Relaxed structures: TaW

The outermost plane of Ta on both faces of a (100) film of TaW was replaced by Ti, V or Nb. The film has 10 atoms in its cell. They relaxed, at the in-plane lattice that an earlier step gave it.

A (100) film of TaW, about 8 Å thick, relaxed in PBE (VASP):
10
Lattice="4.5495 0 0 0 4.6222 0 0 0 19.4842" pbc="T T F"
Ta 2.275 0 6.587
W 0 2.311 6.768
W 0 0 8.087
Ta 2.275 2.311 8.093
Ta 2.275 0 9.742
W 0 2.311 9.742
W 0 0 11.397
Ta 2.275 2.311 11.391
W 0 2.311 12.716
Ta 2.275 0 12.897

A (100) film of TaW, about 8 Å thick, with Ti for the outermost Ta, relaxed in PBE (VASP):
10
Lattice="4.5495 0 0 0 4.6222 0 0 0 19.3095" pbc="T T F"
Ti 2.275 0 6.51
W 0 2.311 6.69
W 0 0 8.002
Ta 2.275 2.311 8.007
Ta 2.275 0 9.655
W 0 2.311 9.655
W 0 0 11.307
Ta 2.275 2.311 11.302
W 0 2.311 12.619
Ti 2.275 0 12.799

A (100) film of TaW, about 8 Å thick, with V for the outermost Ta, spin-polarized, relaxed in PBE (VASP):
10
Lattice="4.5495 0 0 0 4.6222 0 0 0 19.3095" pbc="T T F"
V 2.275 0 6.654
W 0 2.311 6.663
W 0 0 7.999
Ta 2.275 2.311 8.005
Ta 2.275 0 9.655
W 0 2.311 9.655
W 0 0 11.31
Ta 2.275 2.311 11.305
W 0 2.311 12.646
V 2.275 0 12.655

A (100) film of TaW, about 8 Å thick, with Nb for the outermost Ta, relaxed in PBE (VASP):
10
Lattice="4.5495 0 0 0 4.6222 0 0 0 19.3095" pbc="T T F"
Nb 2.275 0 6.477
W 0 2.311 6.68
W 0 0 8
Ta 2.275 2.311 8.004
Ta 2.275 0 9.655
W 0 2.311 9.655
W 0 0 11.31
Ta 2.275 2.311 11.305
W 0 2.311 12.629
Nb 2.275 0 12.832
